Relaxed structures: Al4B3N6P

In Al4B3N6P, every Al atom was replaced by Ga or In. Each began in the structure of Al4B3N6P, and the atoms and the lattice relaxed within its symmetry.

Al4B3N6P (R3m), unstable to distortion according to a learned potential, relaxed in PBEsol (VASP):
{"group": "R3m", "cell": {"a": 2.977, "c": 51.512}, "sites": [["Al", "3a", 0, 0, 0.0026], ["Al", "3a", 0, 0, 0.2862], ["Al", "3a", 0, 0, 0.719], ["Al", "3a", 0, 0, 0.8481], ["B", "3a", 0, 0, 0.1385], ["B", "3a", 0, 0, 0.4321], ["B", "3a", 0, 0, 0.5762], ["N", "3a", 0, 0, 0.039], ["N", "3a", 0, 0, 0.168], ["N", "3a", 0, 0, 0.3225], ["N", "3a", 0, 0, 0.4617], ["N", "3a", 0, 0, 0.6064], ["N", "3a", 0, 0, 0.7557], ["P", "3a", 0, 0, 0.8941]]}

Ga4B3N6P (R3m), unstable to distortion according to a learned potential, relaxed in PBEsol (VASP):
{"group": "R3m", "cell": {"a": 3.027, "c": 52.233}, "sites": [["B", "3a", 0, 0, 0.4254], ["B", "3a", 0, 0, 0.5666], ["B", "3a", 0, 0, 0.8609], ["Ga", "3a", 0, 0, 0.151], ["Ga", "3a", 0, 0, 0.2798], ["Ga", "3a", 0, 0, 0.7149], ["Ga", "3a", 0, 0, 0.9974], ["N", "3a", 0, 0, 0.2428], ["N", "3a", 0, 0, 0.3958], ["N", "3a", 0, 0, 0.5376], ["N", "3a", 0, 0, 0.6783], ["N", "3a", 0, 0, 0.8322], ["N", "3a", 0, 0, 0.9608], ["P", "3a", 0, 0, 0.1065]]}

In4B3N6P (R3m), unstable to distortion according to a learned potential, relaxed in PBEsol (VASP):
{"group": "R3m", "cell": {"a": 3.231, "c": 56.583}, "sites": [["B", "3a", 0, 0, 0.1395], ["B", "3a", 0, 0, 0.4372], ["B", "3a", 0, 0, 0.5723], ["In", "3a", 0, 0, 0.0034], ["In", "3a", 0, 0, 0.2828], ["In", "3a", 0, 0, 0.724], ["In", "3a", 0, 0, 0.8488], ["N", "3a", 0, 0, 0.0402], ["N", "3a", 0, 0, 0.1652], ["N", "3a", 0, 0, 0.3196], ["N", "3a", 0, 0, 0.4633], ["N", "3a", 0, 0, 0.5991], ["N", "3a", 0, 0, 0.7617], ["P", "3a", 0, 0, 0.893]]}

Ga4B3N6P (R3m), held on the lattice of Al4B3N6P, relaxed in r2SCAN (VASP):
{"group": "R3m", "cell": {"a": 2.983, "c": 51.339}, "sites": [["B", "3a", 0, 0, 0.4257], ["B", "3a", 0, 0, 0.5666], ["B", "3a", 0, 0, 0.8609], ["Ga", "3a", 0, 0, 0.1509], ["Ga", "3a", 0, 0, 0.2797], ["Ga", "3a", 0, 0, 0.7149], ["Ga", "3a", 0, 0, 0.9973], ["N", "3a", 0, 0, 0.2427], ["N", "3a", 0, 0, 0.3958], ["N", "3a", 0, 0, 0.5375], ["N", "3a", 0, 0, 0.6784], ["N", "3a", 0, 0, 0.8321], ["N", "3a", 0, 0, 0.9608], ["P", "3a", 0, 0, 0.1067]]}

Ga4B3N6P (R3m), held on the lattice of Al4B3N6P, relaxed in PBEsol (VASP):
{"group": "R3m", "cell": {"a": 2.977, "c": 51.512}, "sites": [["B", "3a", 0, 0, 0.4255], ["B", "3a", 0, 0, 0.5667], ["B", "3a", 0, 0, 0.8611], ["Ga", "3a", 0, 0, 0.1509], ["Ga", "3a", 0, 0, 0.2797], ["Ga", "3a", 0, 0, 0.7148], ["Ga", "3a", 0, 0, 0.9973], ["N", "3a", 0, 0, 0.2427], ["N", "3a", 0, 0, 0.3958], ["N", "3a", 0, 0, 0.5375], ["N", "3a", 0, 0, 0.6784], ["N", "3a", 0, 0, 0.8322], ["N", "3a", 0, 0, 0.9608], ["P", "3a", 0, 0, 0.1067]]}
